Relaxed structures: Co2MnGa

Films of Co2MnGa with (110) faces were cut to different thicknesses. Each has the bulk's composition, and bare surfaces. The in-plane lattice was held at the bulk's, and all atoms relaxed.

The (110) surface of Co2MnGa (Fm-3m), 4.0 Å film, spin-polarized, relaxed in PBE (Quantum ESPRESSO):
8
Lattice="4.0374 0 0 0 5.7097 0 0 0 15.0209" pbc="T T F"
Mn 2.019 0 6.151
Ga 2.019 2.855 6.181
Co 0 1.531 6.787
Co 0 4.178 6.787
Co 2.019 1.324 8.234
Co 2.019 4.386 8.234
Ga 0 0 8.84
Mn 0 2.855 8.87
